Crystal record: CuZn6O7 (Imm2)

CuZn6O7 was modelled from MgZn6O7 (Imm2; itself made from ZnO by substitution) by replacing Mg by Cu.

Method
We optimised the atoms and lattice with plane-wave PBE in VASP, keeping the symmetry. For comparison we relaxed it with the machine-learned potential MACE-MPA-0.

Computing times, on virtual CPUs of a shared server
Method | k-points | One run
PBE (VASP) | 9×9×9 | 7.6 min on 16 CPUs
MACE-MPA-0 | n/a | under 1 s on 1 CPU
One run is the wall time to compute the 14-atom cell from scratch, at fixed geometry with those k-points, plus any analysis of its bands, orbitals and charges, which differs between methods.

The density of states is a broadened average over interpolated bands, and can be 20% or more from the value at the Fermi level itself. The orbitals' densities at the program's own Fermi level add up to more than the PBE density of states. Two such values in three are over 10% too low, and some by half. PBE often misses the gap of magnetic compounds like this one. The spins were started parallel, and another order may lie lower.

Structure
The crystal is orthorhombic (Imm2). Its primitive cell in fractional coordinates:
a, b, c = 3.27, 4.609, 11.794 Å; α, β, γ = 78.73°, 97.97°, 90°
O 0.7858 0.4642 0.5717
O 0.3574 0.8933 0.7148
O 0.9288 0.3239 0.8576
O 0.5 0.7537 0
O 0.0712 0.1815 0.1424
O 0.6426 0.6081 0.2852
O 0.2142 0.0359 0.4283
Cu 0 0.9876 0
Zn 0.2858 0.7153 0.5716
Zn 0.8578 0.1438 0.7155
Zn 0.4287 0.5696 0.8573
Zn 0.5713 0.4269 0.1427
Zn 0.1422 0.8593 0.2845
Zn 0.7142 0.2869 0.4284

Stability
At 0 K, MACE-MPA-0 finds no imaginary vibration in a supercell of 56 atoms.

Properties
Property | Method and value
Formation energy (eV/atom) | PBE gives −1.263, MACE-MPA-0 gives −1.405
Spin moment per atom (μB) | PBE gives 0.07
Volume per atom (Å³) | PBE gives 12.33, MACE-MPA-0 gives 12.38
Bulk modulus (GPa) | MACE-MPA-0 gives 125
Density of states within 0.4 eV of E_F (states/eV per atom) | PBE gives 0.23

It has no band gap in PBE, and the states at the Fermi level are mainly Cu d and O p.